Relaxed structures: HfWO4

Films of HfWO4 with (100) faces were cut to different thicknesses. Each has the bulk's composition, and bare surfaces. Indices refer to the conventional cell of the ordered crystal (P4/nmm). On the cubic axes of the simpler crystal in which W and Hf aren't told apart, (100) is of the type {110}. The in-plane lattice was held at the bulk's, and all atoms relaxed.

HfWO4 (P4/nmm), relaxed in LDA (SIESTA):
{"group": "P4/nmm", "origin": 2, "cell": {"a": 3.509, "c": 9.717}, "sites": [["Hf", "2c", 0.25, 0.25, 0.1281], ["O", "2a", 0.25, 0.75, 0], ["O", "2b", 0.25, 0.75, 0.5], ["O", "4f", 0.25, 0.75, 0.2579], ["W", "2c", 0.25, 0.25, 0.6217]]}

The (100) surface of HfWO4 (P4/nmm), 3.5 Å film, relaxed in LDA (SIESTA):
12
Lattice="9.7156 0 0 0 3.5089 0 0 0 14.7669" pbc="T T F"
O 4.92 0 6.192
O 9.666 0 6.402
O 2.694 0 6.46
O 7.32 0 6.611
W 3.876 1.754 6.838
Hf 8.452 1.754 6.926
Hf 1.263 0 7.841
W 5.839 0 7.929
O 2.396 1.754 8.156
O 7.021 1.754 8.307
O 0.05 1.754 8.365
O 4.795 1.754 8.575

The (100) surface of HfWO4 (P4/nmm), 5.3 Å film, relaxed in LDA (SIESTA) (doubtful: the cells may differ in a second way, such as a distortion that only some of them made, so their differences needn't come from the stated change):
18
Lattice="9.7156 0 0 0 3.5089 0 0 0 16.5338" pbc="T T F"
O 2.58 0 6.41
O 0.011 0 6.524
O 7.318 0 6.46
O 4.82 0 6.624
Hf 8.461 1.754 6.639
W 3.633 1.754 6.68
Hf 1.164 0 8.267
W 6.05 0 8.267
O 2.428 1.754 8.267
O 4.843 1.754 8.267
O 7.214 1.754 8.267
O 9.671 1.754 8.267
O 4.82 0 9.91
W 3.633 1.754 9.854
Hf 8.461 1.754 9.895
O 0.011 0 10.01
O 2.58 0 10.124
O 7.318 0 10.073

The (100) surface of HfWO4 (P4/nmm), 7.1 Å film, relaxed in LDA (SIESTA) (doubtful: the cells may differ in a second way, such as a distortion that only some of them made, so their differences needn't come from the stated change):
24
Lattice="9.7156 0 0 0 3.5089 0 0 0 18.3007" pbc="T T F"
O 5.314 0 6.23
O 0.283 0 6.328
O 3.072 0 6.428
O 7.664 0 6.712
W 4.291 1.754 6.769
Hf 8.824 1.754 6.848
Hf 1.631 0 7.824
W 6.184 0 8.074
O 0.489 1.754 8.226
O 2.886 1.754 8.184
O 7.49 1.754 8.389
O 5.206 1.754 8.523
O 4.509 0 9.777
O 2.225 0 9.912
O 6.83 0 10.117
O 9.226 0 10.075
W 3.531 1.754 10.227
Hf 8.085 1.754 10.477
Hf 0.891 0 11.452
W 5.424 0 11.532
O 2.051 1.754 11.589
O 6.644 1.754 11.872
O 9.433 1.754 11.973
O 4.402 1.754 12.071
